Relaxed structures: In2AlAs2Sb

Films of In2AlAs2Sb with (11-20) faces were cut to different thicknesses. Each has the bulk's composition, and bare surfaces. Indices refer to the conventional cell of the ordered crystal (P3m1). The in-plane lattice was held at the bulk's, and all atoms relaxed.

The (11-20) surface of In2AlAs2Sb (P3m1), 4.3 Å film, relaxed in PBEsol (VASP):
12
Lattice="10.5915 0 0 0 7.4631 0 0 0 15.1549" pbc="T T F"
Sb 10.437 3.955 5.962
As 6.778 1.341 6.258
As 3.549 6.481 6.469
In 7.942 3.497 7.205
Al 4.602 1.064 7.325
In 1.114 6.05 7.345
In 1.114 2.318 7.809
Al 4.602 4.796 7.83
In 7.942 7.228 7.95
As 3.549 2.75 8.686
As 6.778 5.073 8.897
Sb 10.437 0.224 9.193

The (11-20) surface of In2AlAs2Sb (P3m1), 6.5 Å film, relaxed in PBEsol (VASP):
18
Lattice="10.5915 0 0 0 7.4631 0 0 0 17.3099" pbc="T T F"
Sb 0.05 3.625 6.023
As 6.828 1.198 6.254
As 3.754 6.275 6.468
In 1.165 6.052 6.832
In 7.938 3.504 6.854
Al 4.553 1.055 7.091
In 7.529 0.213 8.655
Sb 10.382 0.222 8.655
As 3.572 2.726 8.655
In 0.875 2.823 8.655
As 6.821 5.098 8.655
Al 4.326 5.205 8.655
Al 4.553 1.055 10.219
In 7.938 3.504 10.456
In 1.165 6.052 10.478
As 3.754 6.275 10.842
As 6.828 1.198 11.056
Sb 0.05 3.625 11.286

The (11-20) surface of In2AlAs2Sb (P3m1), 8.6 Å film, relaxed in PBEsol (VASP):
24
Lattice="10.5915 0 0 0 7.4631 0 0 0 19.4648" pbc="T T F"
Sb 10.577 3.674 5.874
As 6.843 1.196 6.259
As 3.763 6.275 6.528
In 1.193 5.958 6.938
In 7.964 3.463 6.983
Al 4.625 1.011 7.246
In 0.956 2.676 8.348
In 7.677 0.093 8.517
Al 4.339 5.12 8.629
As 3.605 2.664 8.748
As 6.816 5.056 8.73
Sb 10.488 0.128 8.758
As 6.816 1.325 10.735
Sb 10.488 3.859 10.707
As 3.605 6.396 10.716
Al 4.339 1.389 10.836
In 7.677 3.825 10.948
In 0.956 6.408 11.116
Al 4.625 4.743 12.219
In 1.193 2.226 12.527
In 7.964 7.195 12.482
As 3.763 2.544 12.937
As 6.843 4.928 13.205
Sb 10.577 7.406 13.591
